Relaxed structures: MgPb3

In MgPb3, every Pb atom was replaced by Si or Cd. Each began in the structure of MgPb3, and the atoms and the lattice relaxed within its symmetry.

MgPb3 (P-6m2), relaxed in RPBE (SIESTA):
{"group": "P-6m2", "cell": {"a": 3.599, "c": 11.258}, "sites": [["Mg", "1b", 0, 0, 0.5], ["Pb", "1a", 0, 0, 0], ["Pb", "2h", "1/3", "2/3", 0.2721]]}

MgSi3 (P-6m2), relaxed in PBE (VASP):
{"group": "P-6m2", "cell": {"a": 3.016, "c": 8.365}, "sites": [["Mg", "1b", 0, 0, 0.5], ["Si", "1a", 0, 0, 0], ["Si", "2h", "1/3", "2/3", 0.2308]]}

MgSi3 (P-6m2), relaxed in RPBE (SIESTA):
{"group": "P-6m2", "cell": {"a": 3.042, "c": 8.43}, "sites": [["Mg", "1b", 0, 0, 0.5], ["Si", "1a", 0, 0, 0], ["Si", "2h", "1/3", "2/3", 0.2293]]}

MgCd3 (P-6m2), relaxed in PBE (VASP):
{"group": "P-6m2", "cell": {"a": 3.247, "c": 9.811}, "sites": [["Cd", "1a", 0, 0, 0], ["Cd", "2h", "1/3", "2/3", 0.2542], ["Mg", "1b", 0, 0, 0.5]]}

MgCd3 (P-6m2), relaxed in RPBE (SIESTA):
{"group": "P-6m2", "cell": {"a": 3.27, "c": 9.996}, "sites": [["Cd", "1a", 0, 0, 0], ["Cd", "2h", "1/3", "2/3", 0.2545], ["Mg", "1b", 0, 0, 0.5]]}
